Relaxed structures: P8Se11S

In P8Se11S, every S atom was replaced by O or Te. Each began in the structure of P8Se11S, and the atoms and the lattice relaxed within its symmetry.

P8Se11S (P1), relaxed in r2SCAN+D3(BJ) (VASP):
20
Lattice="4.4185 -0.0277 -0.0147 -0.0639 9.8847 -0.0196 -4.3185 0.0037 11.4094" pbc="T T T"
P 1.694 8.058 0.134
S 2.428 6.291 1.072
Se -0.427 2.932 1.423
Se 0.255 8.882 1.708
P -0.582 6.917 2.544
P 2.688 1.978 3.051
Se 1.959 3.948 3.959
Se 2.606 7.815 4.238
Se -0.265 1.246 4.628
P 0.542 3.161 5.568
P -0.509 6.691 5.783
Se 0.299 8.595 6.758
Se -2.587 2.049 7.128
Se -1.916 5.89 7.396
P -2.642 7.855 8.322
P 0.541 2.948 8.769
Se -0.206 0.975 9.662
Se 0.503 6.906 9.979
Se -2.403 3.701 10.355
P -1.614 1.77 11.274

P8Se11S (P1), relaxed in rev-vdW-DF2 (VASP):
20
Lattice="4.268 -0.031 -0.0157 -0.0698 9.7715 -0.0201 -4.1734 0.0068 11.5528" pbc="T T T"
P 1.673 8.001 0.129
S 2.33 6.188 1.086
Se -0.365 2.922 1.427
Se 0.235 8.85 1.761
P -0.526 6.822 2.605
P 2.541 1.94 3.054
Se 1.902 3.968 3.98
Se 2.457 7.741 4.303
Se -0.252 1.195 4.683
P 0.481 3.164 5.644
P -0.462 6.572 5.85
Se 0.274 8.534 6.84
Se -2.455 2.006 7.204
Se -1.872 5.757 7.518
P -2.506 7.783 8.458
P 0.468 2.928 8.848
Se -0.191 0.895 9.755
Se 0.429 6.808 10.114
Se -2.314 3.693 10.487
P -1.599 1.707 11.423

P8Se11O (P1), relaxed in rev-vdW-DF2 (VASP):
20
Lattice="4.2917 -0.0797 -0.0358 -0.1832 9.7246 -0.1322 -4.2524 -0.0773 11.3635" pbc="T T T"
P 1.674 7.909 0.057
O 2.252 6.587 0.957
Se -0.374 2.872 1.453
Se 0.189 8.743 1.652
P -0.866 6.717 2.174
P 2.51 1.813 2.996
Se 1.866 3.846 3.896
Se 2.303 7.55 4.026
Se -0.322 1.097 4.642
P 0.431 3.075 5.564
P -0.599 6.409 5.553
Se 0.155 8.347 6.602
Se -2.514 1.978 7.126
Se -2.004 5.603 7.241
P -2.632 7.613 8.207
P 0.432 2.886 8.731
Se -0.261 0.831 9.554
Se 0.364 6.573 9.879
Se -2.364 3.636 10.415
P -1.68 1.59 11.229

P8TeSe11 (P1), relaxed in rev-vdW-DF2 (VASP):
20
Lattice="4.2993 0.071 0.0055 0.1663 9.9598 0.0327 -4.1459 -0.0294 11.6367" pbc="T T T"
P 1.882 8.326 0.173
Te 2.704 6.124 1.103
Se -0.427 2.827 1.4
Se 0.468 9.047 1.865
P -0.008 6.997 2.855
P 2.523 2.002 3.1
Se 1.839 4.052 3.976
Se -1.443 7.894 4.475
Se -0.272 1.241 4.72
P 0.439 3.242 5.649
P -0.109 6.769 6.057
Se 0.597 8.781 6.949
Se -2.507 2.032 7.213
Se -1.526 5.984 7.726
P -2.21 8.032 8.582
P 0.433 3.006 8.894
Se -0.193 0.963 9.804
Se 0.721 7.163 10.246
Se -2.382 3.719 10.497
P -1.63 1.742 11.46
